Relaxed structures: Al4N2PAs

Biaxial strain was applied to Al4N2PAs in the (11-20) plane. Positive strain is tensile. The atoms and the rest of the lattice relaxed, so that the only stress is the imposed one.

Al4N2PAs (R3m), relaxed in r2SCAN (VASP):
{"group": "R3m", "cell": {"a": 3.487, "c": 35.21}, "sites": [["Al", "3a", 0, 0, 0.01], ["Al", "3a", 0, 0, 0.2418], ["Al", "3a", 0, 0, 0.5068], ["Al", "3a", 0, 0, 0.745], ["As", "3a", 0, 0, 0.3107], ["N", "3a", 0, 0, 0.0635], ["N", "3a", 0, 0, 0.5607], ["P", "3a", 0, 0, 0.8115]]}

Al4N2PAs (R3m), relaxed in PBEsol (VASP):
{"group": "R3m", "cell": {"a": 3.469, "c": 35.436}, "sites": [["Al", "3a", 0, 0, 0.2549], ["Al", "3a", 0, 0, 0.493], ["Al", "3a", 0, 0, 0.759], ["Al", "3a", 0, 0, 0.9892], ["As", "3a", 0, 0, 0.69], ["N", "3a", 0, 0, 0.4391], ["N", "3a", 0, 0, 0.936], ["P", "3a", 0, 0, 0.1888]]}

Al4N2PAs (R3m), +1.2% biaxial strain in the (11-20) plane, relaxed in r2SCAN (VASP):
{"group": "Cm", "cell": {"a": 6.112, "b": 3.461, "c": 12.051, "beta": 99.73}, "sites": [["Al", "2a", 0.2556, 0, 0.7645], ["Al", "2a", 0.2584, 0.5, 0.2743], ["Al", "2a", 0.4888, 0.5, 0.9698], ["Al", "2a", 0.4922, 0, 0.4795], ["As", "2a", 0.1913, 0.5, 0.0678], ["N", "2a", 0.4356, 0.5, 0.81], ["N", "2a", 0.4381, 0, 0.3185], ["P", "2a", 0.19, 0, 0.5656]]}

Al4N2PAs (R3m), +1.2% biaxial strain in the (11-20) plane, relaxed in PBEsol (VASP):
{"group": "Cm", "cell": {"a": 6.081, "b": 3.434, "c": 12.124, "beta": 99.63}, "sites": [["Al", "2a", 0.0082, 0.5, 0.521], ["Al", "2a", 0.0122, 0, 0.033], ["Al", "2a", 0.2418, 0, 0.7229], ["Al", "2a", 0.2452, 0.5, 0.236], ["As", "2a", 0.3067, 0, 0.9301], ["N", "2a", 0.062, 0.5, 0.6818], ["N", "2a", 0.0646, 0, 0.1917], ["P", "2a", 0.3093, 0.5, 0.4335]]}

Al4N2PAs (R3m), +2.4% biaxial strain in the (11-20) plane, relaxed in r2SCAN (VASP):
{"group": "Cm", "cell": {"a": 6.184, "b": 3.436, "c": 12.194, "beta": 99.73}, "sites": [["Al", "2a", 0.2572, 0, 0.764], ["Al", "2a", 0.2598, 0.5, 0.2743], ["Al", "2a", 0.4874, 0.5, 0.9694], ["Al", "2a", 0.4911, 0, 0.4795], ["As", "2a", 0.193, 0.5, 0.0676], ["N", "2a", 0.434, 0.5, 0.8105], ["N", "2a", 0.4365, 0, 0.3192], ["P", "2a", 0.191, 0, 0.5655]]}

Al4N2PAs (R3m), +2.4% biaxial strain in the (11-20) plane, relaxed in PBEsol (VASP):
{"group": "Cm", "cell": {"a": 6.153, "b": 3.401, "c": 12.267, "beta": 99.63}, "sites": [["Al", "2a", 0.0097, 0.5, 0.5213], ["Al", "2a", 0.0137, 0, 0.0336], ["Al", "2a", 0.2419, 0, 0.7229], ["Al", "2a", 0.2444, 0.5, 0.2362], ["As", "2a", 0.3041, 0, 0.9303], ["N", "2a", 0.0633, 0.5, 0.6811], ["N", "2a", 0.0654, 0, 0.1912], ["P", "2a", 0.3076, 0.5, 0.4333]]}

Al4N2PAs (R3m), +3.6% biaxial strain in the (11-20) plane, relaxed in r2SCAN (VASP):
{"group": "Cm", "cell": {"a": 6.257, "b": 3.409, "c": 12.337, "beta": 99.73}, "sites": [["Al", "2a", 0.0101, 0.5, 0.5205], ["Al", "2a", 0.0147, 0, 0.0313], ["Al", "2a", 0.2375, 0, 0.7255], ["Al", "2a", 0.2401, 0.5, 0.2366], ["As", "2a", 0.3055, 0, 0.9327], ["N", "2a", 0.0655, 0.5, 0.6799], ["N", "2a", 0.0684, 0, 0.189], ["P", "2a", 0.308, 0.5, 0.4347]]}

Al4N2PAs (R3m), +3.6% biaxial strain in the (11-20) plane, relaxed in PBEsol (VASP):
{"group": "Cm", "cell": {"a": 6.226, "b": 3.365, "c": 12.411, "beta": 99.63}, "sites": [["Al", "2a", 0.257, 0, 0.7636], ["Al", "2a", 0.2589, 0.5, 0.2773], ["Al", "2a", 0.4845, 0.5, 0.9656], ["Al", "2a", 0.4888, 0, 0.4784], ["As", "2a", 0.1981, 0.5, 0.0695], ["N", "2a", 0.4334, 0.5, 0.8091], ["N", "2a", 0.4354, 0, 0.3197], ["P", "2a", 0.194, 0, 0.5668]]}

Al4N2PAs (R3m), +3.6% biaxial strain in the (11-20) plane, other dimensions held, relaxed in r2SCAN (VASP):
{"group": "Cm", "cell": {"a": 6.257, "b": 3.487, "c": 12.337, "beta": 99.73}, "sites": [["Al", "2a", 0.0088, 0.5, 0.5201], ["Al", "2a", 0.0128, 0, 0.0304], ["Al", "2a", 0.2383, 0, 0.7259], ["Al", "2a", 0.2412, 0.5, 0.2361], ["As", "2a", 0.3082, 0, 0.9337], ["N", "2a", 0.0639, 0.5, 0.6798], ["N", "2a", 0.067, 0, 0.1887], ["P", "2a", 0.3097, 0.5, 0.4353]]}

Al4N2PAs (R3m), +3.6% biaxial strain in the (11-20) plane, other dimensions held, relaxed in PBEsol (VASP):
{"group": "Cm", "cell": {"a": 6.226, "b": 3.469, "c": 12.411, "beta": 99.63}, "sites": [["Al", "2a", 0.2568, 0, 0.7636], ["Al", "2a", 0.2603, 0.5, 0.2771], ["Al", "2a", 0.4864, 0.5, 0.9667], ["Al", "2a", 0.4912, 0, 0.4795], ["As", "2a", 0.1936, 0.5, 0.0679], ["N", "2a", 0.4338, 0.5, 0.8096], ["N", "2a", 0.437, 0, 0.3201], ["P", "2a", 0.191, 0, 0.5655]]}
